Relaxed structures: MgHg2Zn2Te5

One point defect at a time was put into MgHg2Zn2Te5: Hg-on-Zn antisite (site 1 of 2); Zn vacancy (site 2 of 2); Zn-on-Hg antisite (site 1 of 2). The perfect cell has 30 atoms. Its lattice was held, and the atoms relaxed.

MgHg2Zn2Te5 (Cm), relaxed in r2SCAN:
{"group": "Cm", "cell": {"a": 7.784, "b": 4.494, "c": 18.646, "beta": 98.0}, "sites": [["Hg", "2a", 0.2984, 0, 0.8941], ["Hg", "2a", 0.4991, 0, 0.4974], ["Mg", "2a", 0.2012, 0.5, 0.1047], ["Te", "2a", 0.0522, 0, 0.1576], ["Te", "2a", 0.1515, 0.5, 0.9535], ["Te", "2a", 0.2471, 0, 0.7415], ["Te", "2a", 0.3519, 0.5, 0.5559], ["Te", "2a", 0.4484, 0, 0.3446], ["Zn", "2a", 0.1006, 0, 0.3015], ["Zn", "2a", 0.3997, 0.5, 0.6992]]}

MgHg2Zn2Te5 (Cm), relaxed in PBEsol:
{"group": "Cm", "cell": {"a": 7.723, "b": 4.459, "c": 18.5, "beta": 98.0}, "sites": [["Hg", "2a", 0.2981, 0, 0.8936], ["Hg", "2a", 0.4992, 0, 0.4977], ["Mg", "2a", 0.201, 0.5, 0.1042], ["Te", "2a", 0.0524, 0, 0.1585], ["Te", "2a", 0.151, 0.5, 0.9523], ["Te", "2a", 0.247, 0, 0.7411], ["Te", "2a", 0.3518, 0.5, 0.5558], ["Te", "2a", 0.4487, 0, 0.3451], ["Zn", "2a", 0.1011, 0, 0.3025], ["Zn", "2a", 0.3997, 0.5, 0.6992]]}

A neutral Hg-on-Zn antisite (site 1 of 2) in MgHg2Zn2Te5 (Cm), 30-atom cell, relaxed in r2SCAN:
30
Lattice="0 -7.7842 0 -6.7413 -3.8921 0 0 2.5947 -18.4644" pbc="T T T"
Te -2.261 -6.49 -17.581
Te -4.48 -2.598 -17.581
Te 0 -2.592 -17.581
Hg -4.5 -7.789 -16.493
Hg -2.242 -3.897 -16.493
Hg 0 0.005 -16.522
Te -4.496 -7.785 -13.682
Te -2.245 -3.893 -13.682
Te 0 0.003 -13.707
Zn -4.501 -5.185 -12.928
Zn 0 -5.197 -12.921
Zn -2.24 -1.293 -12.928
Te -4.513 -5.177 -10.288
Te 0 -5.21 -10.282
Te -2.229 -1.285 -10.288
Hg -2.27 -6.474 -9.225
Hg -4.471 -2.582 -9.225
Hg 0 -2.617 -9.226
Te -2.361 -6.424 -6.415
Te 0 -2.728 -6.416
Te -4.381 -2.532 -6.415
Zn -4.494 -7.786 -5.565
Zn -2.247 -3.894 -5.565
Hg 0 -0.003 -5.56
Te -4.496 -7.781 -2.912
Te -2.246 -3.889 -2.912
Te 0 0.001 -2.721
Mg -4.463 -5.204 -1.901
Mg 0 -5.154 -1.9
Mg -2.279 -1.312 -1.901

A neutral Hg-on-Zn antisite (site 1 of 2) in MgHg2Zn2Te5 (Cm), 30-atom cell, relaxed in PBEsol:
30
Lattice="0 -7.7227 0 -6.688 -3.8613 0 0 2.5742 -18.32" pbc="T T T"
Te -2.241 -6.438 -17.424
Te -4.447 -2.577 -17.424
Te 0 -2.573 -17.423
Hg -4.462 -7.726 -16.355
Hg -2.226 -3.865 -16.355
Hg 0 0.003 -16.381
Te -4.461 -7.724 -13.568
Te -2.227 -3.863 -13.568
Te 0 0.003 -13.592
Zn 0 -5.155 -12.82
Zn -4.465 -5.145 -12.828
Zn -2.223 -1.283 -12.828
Te 0 -5.167 -10.201
Te -4.476 -5.137 -10.207
Te -2.212 -1.276 -10.207
Hg -2.25 -6.424 -9.159
Hg -4.438 -2.562 -9.159
Hg 0 -2.594 -9.16
Te -2.334 -6.378 -6.374
Te 0 -2.699 -6.375
Te -4.354 -2.517 -6.374
Zn -4.459 -7.725 -5.543
Zn -2.229 -3.864 -5.543
Hg 0 -0.003 -5.511
Te -4.46 -7.719 -2.912
Te -2.228 -3.858 -2.912
Te 0 0.001 -2.702
Mg -4.421 -5.166 -1.878
Mg 0 -5.106 -1.877
Mg -2.267 -1.304 -1.878

A neutral Zn vacancy (site 2 of 2) in MgHg2Zn2Te5 (Cm), 30-atom cell, relaxed in r2SCAN:
29
Lattice="0 -7.7842 0 -6.7413 -3.8921 0 0 2.5947 -18.4644" pbc="T T T"
Te -6.714 -6.475 -17.564
Te -2.274 -6.475 -17.564
Te -4.494 -2.632 -17.571
Hg -4.494 -7.839 -16.361
Hg -2.208 -3.872 -16.359
Hg -0.04 0.02 -16.359
Te -4.494 -7.788 -13.606
Te -6.74 -3.889 -13.603
Te -2.248 -3.889 -13.603
Zn -0.003 -5.186 -12.977
Zn -2.245 -1.294 -12.977
Te -4.494 -5.19 -10.589
Te -6.74 -9.079 -10.26
Te -2.248 -1.295 -10.26
Hg -6.617 -6.411 -9.254
Hg -2.371 -6.411 -9.254
Hg -4.494 -2.743 -9.253
Te -6.736 -6.484 -6.404
Te -2.253 -6.484 -6.404
Te -4.494 -2.603 -6.404
Zn -4.494 -7.782 -5.593
Zn -6.74 -3.894 -5.59
Zn -2.249 -3.894 -5.59
Te -4.494 -7.786 -2.922
Te -2.244 -3.887 -2.917
Te -0.003 0.005 -2.917
Mg -4.494 -5.188 -1.923
Mg 0 -5.187 -1.913
Mg -2.247 -1.295 -1.913

A neutral Zn vacancy (site 2 of 2) in MgHg2Zn2Te5 (Cm), 30-atom cell, relaxed in PBEsol:
29
Lattice="0 -7.7227 0 -6.688 -3.8613 0 0 2.5742 -18.32" pbc="T T T"
Te -6.67 -6.429 -17.382
Te -2.247 -6.429 -17.382
Te -4.459 -2.6 -17.392
Hg -4.459 -7.761 -16.207
Hg -2.205 -3.848 -16.205
Hg -0.024 0.013 -16.205
Te -4.459 -7.687 -13.457
Te -6.654 -3.877 -13.454
Te -2.263 -3.877 -13.454
Zn -0.002 -5.144 -12.88
Zn -2.227 -1.283 -12.88
Te -4.459 -5.148 -10.587
Te -6.687 -9.009 -10.186
Te -2.23 -1.286 -10.186
Hg -6.554 -6.357 -9.211
Hg -2.363 -6.357 -9.211
Hg -4.459 -2.732 -9.209
Te -6.678 -6.432 -6.383
Te -2.239 -6.432 -6.383
Te -4.459 -2.588 -6.382
Zn -4.459 -7.725 -5.571
Zn -2.228 -3.862 -5.57
Zn -0.001 -0.001 -5.57
Te -4.459 -7.726 -2.915
Te -2.224 -3.855 -2.913
Te -0.005 0.006 -2.913
Mg -4.459 -5.146 -1.891
Mg 0 -5.146 -1.876
Mg -2.229 -1.284 -1.876

A neutral Zn-on-Hg antisite (site 1 of 2) in MgHg2Zn2Te5 (Cm), 30-atom cell, relaxed in r2SCAN:
30
Lattice="0 -7.7842 0 -6.7413 -3.8921 0 0 2.5947 -18.4644" pbc="T T T"
Te -2.244 -6.487 -17.607
Te -4.494 -2.601 -17.588
Te -0.003 -2.595 -17.607
Hg -4.494 -7.779 -16.498
Hg -2.24 -3.898 -16.483
Hg -0.007 -0.006 -16.483
Te -4.494 -7.766 -13.663
Te -2.231 -3.901 -13.654
Te -0.016 -0.009 -13.654
Zn -6.718 -9.093 -12.854
Zn -4.494 -5.167 -12.854
Zn -2.27 -1.308 -12.854
Te -6.63 -9.144 -10.194
Te -4.494 -5.061 -10.193
Te -2.358 -1.36 -10.194
Hg -2.247 -6.486 -9.21
Zn -4.494 -2.594 -9.214
Hg -0.001 -2.594 -9.21
Te -4.494 -2.595 -6.528
Te -2.246 -6.489 -6.377
Te -0.001 -2.596 -6.377
Zn -4.494 -7.807 -5.614
Zn -6.72 -3.882 -5.614
Zn -2.268 -3.882 -5.614
Te -4.494 -7.793 -2.944
Te -6.727 -3.884 -2.944
Te -2.261 -3.884 -2.944
Mg -0.008 -5.182 -1.953
Mg -2.239 -1.29 -1.953
Mg -4.494 -5.197 -1.937

A neutral Zn-on-Hg antisite (site 1 of 2) in MgHg2Zn2Te5 (Cm), 30-atom cell, relaxed in PBEsol:
30
Lattice="0 -7.7227 0 -6.688 -3.8613 0 0 2.5742 -18.32" pbc="T T T"
Te -2.226 -6.435 -17.449
Te -4.459 -2.581 -17.427
Te -0.004 -2.574 -17.449
Hg -4.459 -7.717 -16.359
Hg -2.222 -3.868 -16.344
Hg -0.007 -0.006 -16.344
Te -4.459 -7.705 -13.551
Te -2.214 -3.871 -13.541
Te -0.015 -0.009 -13.541
Zn -6.666 -9.02 -12.754
Zn -4.459 -5.128 -12.754
Zn -2.251 -1.297 -12.754
Te -6.58 -9.071 -10.114
Te -4.459 -5.024 -10.114
Te -2.338 -1.348 -10.114
Hg -2.229 -6.435 -9.145
Zn -4.459 -2.574 -9.144
Hg -0.001 -2.573 -9.145
Te -4.459 -2.575 -6.483
Te -2.228 -6.438 -6.337
Te -0.001 -2.577 -6.337
Zn -4.459 -7.745 -5.585
Zn -6.667 -3.852 -5.585
Zn -2.25 -3.852 -5.585
Te -4.459 -7.73 -2.937
Te -6.673 -3.853 -2.938
Te -2.245 -3.853 -2.938
Mg -4.459 -5.156 -1.911
Mg -0.009 -5.14 -1.93
Mg -2.22 -1.279 -1.93
